Crystal record: Zn2Cd4S5Se (P1)

Zn2Cd4S5Se was modelled from Zn6S5Se (C222; itself made from ZnS by substitution) by replacing 66.7% of the Zn by Cd in an ordered pattern.

How was it computed?
Our DFT code relaxed the cell in HSE06, with our DFT code's soft PAW datasets, plane waves to 420 eV, Gaussian smearing of 0.02 eV, and energies, forces and stresses corrected to twice the k-points along each axis by r2SCAN's change. A copy was also relaxed with r2SCAN (our DFT code) and the machine-learned potential PET-OMAD-S.

Computing times, on virtual CPUs of a shared AMD EPYC server
Method | k-points | One run
HSE06 (our DFT code) | 3×3×3 | 1.9 min on 2 CPUs
r2SCAN (our DFT code) | 5×5×4 | 3.7 min on 2 CPUs
r2SCAN+D3(BJ)-ATM (our DFT code) | 5×5×4 | 2.4 min on 2 CPUs
HISS (our DFT code) | 3×3×3 | 3.7 min on 2 CPUs
PET-OMAD-S | n/a | under 1 s on 1 CPU
One run is the wall time to compute the 12-atom cell from scratch, at fixed geometry with those k-points, plus any analysis of its bands, orbitals and charges, which differs between methods. Semilocal runs correct the energies, forces and stresses of HSE06 (our DFT code) and HISS (our DFT code) for a coarse k-mesh, and a single run's time leaves them out.

The formation energy's elemental references include the S8 molecule. The HSE06 k-mesh is coarse, which can put its gap about 0.05 eV off.

Where are the atoms?
The crystal is triclinic (P1). Its primitive cell in POSCAR format:
Zn2Cd4S5Se
1.0
2.913 -8.6318 -0.0134
2.883 8.6218 0.0067
-0.0067 0.0067 5.7645
S Cd Zn Se
5 4 2 1
Direct
0.4943 0.4832 0.5175
0.8145 0.1623 0.4826
0.1939 0.8567 0.4987
0.3382 0.6838 0.0183
0.6441 0.3087 0.9995
0.9983 0.5025 0.7529
0.6543 0.8312 0.7443
0.8316 0.657 0.2575
0.1698 0.3377 0.2586
0.3474 0.1674 0.7419
0.4967 0.0034 0.2471
0.0168 0.0061 0.9811

What does the calculation predict?
Method | Band gap (eV) | Formation energy (eV/atom) | Volume per atom (Å³) | Bulk modulus (GPa)
HSE06 | 2.23 | −0.830 | 24.02 | 62
r2SCAN | 1.68 | −0.857 | 23.79 | 64
PET-OMAD-S | n/a | −0.673 | 23.25 | 63

In HSE06 the gap is direct. OptB88-vdW in the program VASP disagrees on the band gap, giving 1.07 eV.

What is known of its stability?
At 0 K, PBEsol in our DFT code finds no imaginary vibration at the zone centre. Its HSE06 energy of mixing from Zn6S5Se and Cd6S5Se in the C222 structure is +8 meV/atom.